Relaxed structures: NbWCu2Rh2

In NbWCu2Rh2, every Nb atom was replaced by Ti, Mo or Ta. Each began in the structure of NbWCu2Rh2, and the atoms and the lattice relaxed within its symmetry.

NbWCu2Rh2 (Imm2), relaxed in r2SCAN+SOC:
{"group": "Imm2", "cell": {"a": 4.711, "b": 5.166, "c": 6.937}, "sites": [["Cu", "4c", 0.2494, 0.5, 0.8748], ["Nb", "2a", 0, 0, 0.9986], ["Rh", "4d", 0, 0.2483, 0.6241], ["W", "2b", 0, 0.5, 0.2536]]}

TiWCu2Rh2 (Imm2), unstable to distortion according to a learned potential, relaxed in PBEsol:
{"group": "Imm2", "cell": {"a": 4.644, "b": 5.142, "c": 6.874}, "sites": [["Cu", "4c", 0.2494, 0.5, 0.8731], ["Rh", "4d", 0, 0.2487, 0.6225], ["Ti", "2a", 0, 0, 0.0014], ["W", "2b", 0, 0.5, 0.2574]]}

TiWCu2Rh2 (Imm2), unstable to distortion according to a learned potential, relaxed in r2SCAN+SOC:
{"group": "Imm2", "cell": {"a": 4.654, "b": 5.18, "c": 6.909}, "sites": [["Cu", "4c", 0.2495, 0.5, 0.8732], ["Rh", "4d", 0, 0.2485, 0.6228], ["Ti", "2a", 0, 0, 0.001], ["W", "2b", 0, 0.5, 0.257]]}

MoWCu2Rh2 (Imm2), relaxed in PBEsol:
{"group": "Imm2", "cell": {"a": 4.676, "b": 5.088, "c": 6.818}, "sites": [["Cu", "4c", 0.25, 0.5, 0.8748], ["Mo", "2a", 0, 0, 0.9949], ["Rh", "4d", 0, 0.2503, 0.6246], ["W", "2b", 0, 0.5, 0.2562]]}

MoWCu2Rh2 (Imm2), relaxed in r2SCAN+SOC:
{"group": "Imm2", "cell": {"a": 4.691, "b": 5.117, "c": 6.854}, "sites": [["Cu", "4c", 0.25, 0.5, 0.875], ["Mo", "2a", 0, 0, 0.9929], ["Rh", "4d", 0, 0.2504, 0.6248], ["W", "2b", 0, 0.5, 0.2576]]}

TaWCu2Rh2 (Imm2), unstable to distortion according to a learned potential, relaxed in PBEsol:
{"group": "Imm2", "cell": {"a": 4.696, "b": 5.13, "c": 6.888}, "sites": [["Cu", "4c", 0.2493, 0.5, 0.8747], ["Rh", "4d", 0, 0.2483, 0.6237], ["Ta", "2a", 0, 0, 0.0001], ["W", "2b", 0, 0.5, 0.2531]]}

TaWCu2Rh2 (Imm2), unstable to distortion according to a learned potential, relaxed in r2SCAN+SOC:
{"group": "Imm2", "cell": {"a": 4.703, "b": 5.161, "c": 6.929}, "sites": [["Cu", "4c", 0.2494, 0.5, 0.8748], ["Rh", "4d", 0, 0.2484, 0.624], ["Ta", "2a", 0, 0, 0.9997], ["W", "2b", 0, 0.5, 0.2527]]}
